Relaxed structures: Ba6S5Te

In Ba6S5Te, one Te atom in 4 was replaced by P, Sb or Bi. All runs used one cell of 48 atoms, in which the atoms and the lattice relaxed.

Ba6S5Te (C2/m), relaxed in HSE06:
{"group": "C2/m", "cell": {"a": 7.99, "b": 13.833, "c": 7.979, "beta": 109.55}, "sites": [["Ba", "4i", 0.2388, 0.5, 0.2605], ["Ba", "8j", 0.2396, 0.3254, 0.7448], ["S", "2d", 0, 0.5, 0.5], ["S", "4g", 0, 0.333, 0], ["S", "4h", 0, 0.1648, 0.5], ["Te", "2a", 0, 0, 0]]}

P substituting for Te in Ba6S5Te (C2/m), 1 in 4, spin-polarized, relaxed in HSE06:
{"group": "C2/m", "cell": {"a": 20.012, "b": 13.813, "c": 15.186, "beta": 128.27}, "sites": [["Ba", "4i", 0.0535, 0.5, 0.1841], ["Ba", "4i", 0.0541, 0, 0.6844], ["Ba", "4i", 0.1916, 0, 0.0673], ["Ba", "4i", 0.1948, 0.5, 0.5634], ["Ba", "8j", 0.0654, 0.1709, 0.1879], ["Ba", "8j", 0.0662, 0.325, 0.6947], ["Ba", "8j", 0.1836, 0.175, 0.555], ["Ba", "8j", 0.1845, 0.3266, 0.056], ["P", "2a", 0, 0, 0], ["S", "4g", 0, 0.3338, 0], ["S", "4h", 0, 0.1669, 0.5], ["S", "4i", 0.1242, 0, 0.3717], ["S", "4i", 0.1274, 0.5, 0.8757], ["S", "8j", 0.1239, 0.1633, 0.8764], ["S", "8j", 0.1242, 0.334, 0.3724], ["S", "8j", 0.2492, 0.3326, 0.7491], ["Te", "2d", 0, 0.5, 0.5], ["Te", "4i", 0.2498, 0, 0.7489]]}

P substituting for Te in Ba6S5Te (C2/m), 1 in 4, spin-polarized, relaxed in PBEsol:
{"group": "C2/m", "cell": {"a": 19.751, "b": 13.638, "c": 14.998, "beta": 128.26}, "sites": [["Ba", "4i", 0.0529, 0.5, 0.1835], ["Ba", "4i", 0.0542, 0, 0.684], ["Ba", "4i", 0.1905, 0, 0.0667], ["Ba", "4i", 0.1948, 0.5, 0.5634], ["Ba", "8j", 0.0651, 0.1703, 0.1881], ["Ba", "8j", 0.0664, 0.325, 0.695], ["Ba", "8j", 0.1838, 0.175, 0.5549], ["Ba", "8j", 0.1846, 0.3263, 0.0561], ["P", "2a", 0, 0, 0], ["S", "4g", 0, 0.3337, 0], ["S", "4h", 0, 0.1671, 0.5], ["S", "4i", 0.1243, 0, 0.3726], ["S", "4i", 0.1284, 0.5, 0.876], ["S", "8j", 0.124, 0.3346, 0.372], ["S", "8j", 0.124, 0.1625, 0.8762], ["S", "8j", 0.2491, 0.3326, 0.7489], ["Te", "2d", 0, 0.5, 0.5], ["Te", "4i", 0.2498, 0.5, 0.2509]]}

P substituting for Te in Ba6S5Te (C2/m), 1 in 4, spin-polarized, relaxed in r2SCAN:
{"group": "C2/m", "cell": {"a": 20.056, "b": 13.847, "c": 15.228, "beta": 128.26}, "sites": [["Ba", "4i", 0.0533, 0.5, 0.1839], ["Ba", "4i", 0.0542, 0, 0.6842], ["Ba", "4i", 0.1911, 0, 0.067], ["Ba", "4i", 0.1947, 0.5, 0.5634], ["Ba", "8j", 0.0654, 0.1706, 0.1881], ["Ba", "8j", 0.0662, 0.3251, 0.6947], ["Ba", "8j", 0.1837, 0.1749, 0.5551], ["Ba", "8j", 0.1846, 0.3266, 0.0561], ["P", "2a", 0, 0, 0], ["S", "4g", 0, 0.3338, 0], ["S", "4h", 0, 0.1669, 0.5], ["S", "4i", 0.1243, 0, 0.3723], ["S", "4i", 0.1279, 0.5, 0.8758], ["S", "8j", 0.1239, 0.163, 0.8764], ["S", "8j", 0.1242, 0.3342, 0.3724], ["S", "8j", 0.2492, 0.3326, 0.7491], ["Te", "2d", 0, 0.5, 0.5], ["Te", "4i", 0.2499, 0, 0.749]]}

Sb substituting for Te in Ba6S5Te (C2/m), 1 in 4, spin-polarized, relaxed in HSE06:
{"group": "C2/m", "cell": {"a": 20.083, "b": 13.866, "c": 15.223, "beta": 128.23}, "sites": [["Ba", "4i", 0.0544, 0, 0.6857], ["Ba", "4i", 0.0546, 0.5, 0.1849], ["Ba", "4i", 0.196, 0.5, 0.5661], ["Ba", "4i", 0.198, 0, 0.069], ["Ba", "8j", 0.0657, 0.3248, 0.6935], ["Ba", "8j", 0.068, 0.1772, 0.1943], ["Ba", "8j", 0.183, 0.174, 0.5552], ["Ba", "8j", 0.1837, 0.3255, 0.0559], ["S", "4g", 0, 0.3351, 0], ["S", "4h", 0, 0.1665, 0.5], ["S", "4i", 0.1241, 0, 0.3724], ["S", "4i", 0.1244, 0.5, 0.8741], ["S", "8j", 0.1242, 0.1641, 0.8757], ["S", "8j", 0.1258, 0.3356, 0.3757], ["S", "8j", 0.2481, 0.3316, 0.7485], ["Sb", "2a", 0, 0, 0], ["Te", "2d", 0, 0.5, 0.5], ["Te", "4i", 0.2498, 0, 0.7499]]}

Sb substituting for Te in Ba6S5Te (C2/m), 1 in 4, spin-polarized, relaxed in PBEsol:
{"group": "C2/m", "cell": {"a": 19.825, "b": 13.691, "c": 15.034, "beta": 128.22}, "sites": [["Ba", "4i", 0.0544, 0, 0.6852], ["Ba", "4i", 0.0545, 0.5, 0.1846], ["Ba", "4i", 0.1961, 0.5, 0.5666], ["Ba", "4i", 0.1974, 0, 0.0684], ["Ba", "8j", 0.0657, 0.3248, 0.6937], ["Ba", "8j", 0.0677, 0.1767, 0.1946], ["Ba", "8j", 0.1832, 0.174, 0.5552], ["Ba", "8j", 0.1836, 0.3253, 0.0558], ["S", "4g", 0, 0.3349, 0], ["S", "4h", 0, 0.1666, 0.5], ["S", "4i", 0.1242, 0, 0.373], ["S", "4i", 0.1248, 0.5, 0.8742], ["S", "8j", 0.1242, 0.1633, 0.8756], ["S", "8j", 0.1258, 0.3365, 0.3757], ["S", "8j", 0.2482, 0.3315, 0.7486], ["Sb", "2a", 0, 0, 0], ["Te", "2d", 0, 0.5, 0.5], ["Te", "4i", 0.25, 0, 0.7501]]}

Sb substituting for Te in Ba6S5Te (C2/m), 1 in 4, spin-polarized, relaxed in r2SCAN:
{"group": "C2/m", "cell": {"a": 20.129, "b": 13.9, "c": 15.263, "beta": 128.23}, "sites": [["Ba", "4i", 0.0544, 0, 0.6854], ["Ba", "4i", 0.0546, 0.5, 0.1848], ["Ba", "4i", 0.1959, 0.5, 0.5662], ["Ba", "4i", 0.1977, 0, 0.0688], ["Ba", "8j", 0.0656, 0.3249, 0.6935], ["Ba", "8j", 0.0679, 0.1769, 0.1943], ["Ba", "8j", 0.1831, 0.1739, 0.5553], ["Ba", "8j", 0.1837, 0.3256, 0.0559], ["S", "4g", 0, 0.3351, 0], ["S", "4h", 0, 0.1665, 0.5], ["S", "4i", 0.1242, 0, 0.3727], ["S", "4i", 0.1246, 0.5, 0.8742], ["S", "8j", 0.1242, 0.1639, 0.8757], ["S", "8j", 0.1258, 0.3359, 0.3757], ["S", "8j", 0.2481, 0.3316, 0.7485], ["Sb", "2a", 0, 0, 0], ["Te", "2d", 0, 0.5, 0.5], ["Te", "4i", 0.2498, 0, 0.7499]]}

Bi substituting for Te in Ba6S5Te (C2/m), 1 in 4, spin-polarized, relaxed in HSE06:
{"group": "C2/m", "cell": {"a": 20.096, "b": 13.876, "c": 15.23, "beta": 128.23}, "sites": [["Ba", "4i", 0.0545, 0, 0.6859], ["Ba", "4i", 0.0548, 0.5, 0.185], ["Ba", "4i", 0.1962, 0.5, 0.5667], ["Ba", "4i", 0.1992, 0, 0.0692], ["Ba", "8j", 0.0656, 0.3247, 0.6933], ["Ba", "8j", 0.0685, 0.1783, 0.1954], ["Ba", "8j", 0.1828, 0.1738, 0.5553], ["Ba", "8j", 0.1835, 0.3252, 0.0559], ["Bi", "2a", 0, 0, 0], ["S", "4g", 0, 0.3353, 0], ["S", "4h", 0, 0.1664, 0.5], ["S", "4i", 0.1239, 0.5, 0.8738], ["S", "4i", 0.1241, 0, 0.3725], ["S", "8j", 0.1243, 0.1643, 0.8756], ["S", "8j", 0.1261, 0.3359, 0.3763], ["S", "8j", 0.2479, 0.3313, 0.7483], ["Te", "2d", 0, 0.5, 0.5], ["Te", "4i", 0.2498, 0, 0.7501]]}

Bi substituting for Te in Ba6S5Te (C2/m), 1 in 4, spin-polarized, relaxed in PBEsol:
{"group": "C2/m", "cell": {"a": 19.84, "b": 13.701, "c": 15.039, "beta": 128.22}, "sites": [["Ba", "4i", 0.0544, 0, 0.6854], ["Ba", "4i", 0.0548, 0.5, 0.1848], ["Ba", "4i", 0.1964, 0.5, 0.5673], ["Ba", "4i", 0.1988, 0, 0.0687], ["Ba", "8j", 0.0656, 0.3248, 0.6935], ["Ba", "8j", 0.0682, 0.178, 0.1958], ["Ba", "8j", 0.1831, 0.1739, 0.5552], ["Ba", "8j", 0.1835, 0.3251, 0.0558], ["Bi", "2a", 0, 0, 0], ["S", "4g", 0, 0.3352, 0], ["S", "4h", 0, 0.1666, 0.5], ["S", "4i", 0.1241, 0.5, 0.8738], ["S", "4i", 0.1241, 0, 0.3728], ["S", "8j", 0.1242, 0.1634, 0.8755], ["S", "8j", 0.1261, 0.3368, 0.3764], ["S", "8j", 0.248, 0.3312, 0.7485], ["Te", "2d", 0, 0.5, 0.5], ["Te", "4i", 0.2499, 0, 0.7502]]}

Bi substituting for Te in Ba6S5Te (C2/m), 1 in 4, spin-polarized, relaxed in r2SCAN:
{"group": "C2/m", "cell": {"a": 20.143, "b": 13.91, "c": 15.268, "beta": 128.23}, "sites": [["Ba", "4i", 0.0545, 0, 0.6856], ["Ba", "4i", 0.0548, 0.5, 0.1849], ["Ba", "4i", 0.1962, 0.5, 0.5668], ["Ba", "4i", 0.1989, 0, 0.069], ["Ba", "8j", 0.0655, 0.3248, 0.6933], ["Ba", "8j", 0.0683, 0.178, 0.1954], ["Ba", "8j", 0.183, 0.1738, 0.5553], ["Ba", "8j", 0.1836, 0.3253, 0.0559], ["Bi", "2a", 0, 0, 0], ["S", "4g", 0, 0.3353, 0], ["S", "4h", 0, 0.1664, 0.5], ["S", "4i", 0.124, 0.5, 0.8739], ["S", "4i", 0.1241, 0, 0.3726], ["S", "8j", 0.1243, 0.164, 0.8756], ["S", "8j", 0.1261, 0.3362, 0.3763], ["S", "8j", 0.2479, 0.3313, 0.7484], ["Te", "2d", 0, 0.5, 0.5], ["Te", "4i", 0.2498, 0, 0.7501]]}
